Crystal record: P2SeS2O2 (C2/c)

P2SeS2O2 was modelled from N2SeS2O2 (C2/c) by replacing N by P.

r2SCAN+D3(BJ): meta-GGA DFT (VASP), gave the structure
rev-vdW-DF2: plane-wave DFT (VASP), relaxed for itself

Computing times, on virtual CPUs of a shared Intel Xeon server
Method | k-points | One run
r2SCAN+D3(BJ) (VASP) | 7×7×4 | 3 min on 16 CPUs
rev-vdW-DF2 (VASP) | 7×7×4 | 3.8 min on 16 CPUs
r2SCAN+rVV10 (VASP) | 7×7×4 | 7.5 min on 8 CPUs
r2SCAN-L (VASP) | 7×7×4 | 3.1 min on 6 CPUs
HSE06+D3(BJ) (VASP) | 4×4×3 | 36 min on 16 CPUs
One run is the wall time to compute the 14-atom cell from scratch, at fixed geometry with those k-points, plus any analysis of its bands, orbitals and charges, which differs between methods.

The cell's proportions changed by 30% as it relaxed. The formation energy's elemental references include orthorhombic P and the S8 molecule. The density of states is a broadened average over interpolated bands, and can be 20% or more from the value at the Fermi level itself.

The crystal is monoclinic (C2/c). Its primitive cell in POSCAR format:
P2SeS2O2
1.0
7.7178 -2.4308 -0.9726
7.7178 2.4308 -0.9726
-1.5348 0 7.7046
P O S Se
4 4 4 2
Direct
0.0405 0.0838 0.1463
0.9595 0.9162 0.8537
0.9162 0.9595 0.3537
0.0838 0.0405 0.6463
0.65 0.6902 0.1206
0.35 0.3098 0.8794
0.3098 0.35 0.3794
0.6902 0.65 0.6206
0.9516 0.3834 0.086
0.0484 0.6166 0.914
0.6166 0.0484 0.414
0.3834 0.9516 0.586
0.625 0.375 0.25
0.375 0.625 0.75

Property | Method and value
Formation energy (eV/atom) | r2SCAN+D3(BJ) gives −0.228, rev-vdW-DF2 gives −0.273
Volume per atom (Å³) | r2SCAN+D3(BJ) gives 20.13, rev-vdW-DF2 gives 19.60
Density of states within 0.4 eV of E_F (states/eV per atom) | r2SCAN+D3(BJ) gives 0.21, rev-vdW-DF2 gives 0.24

It has no band gap in r2SCAN+D3(BJ), and the states at the Fermi level are mainly O p and S p.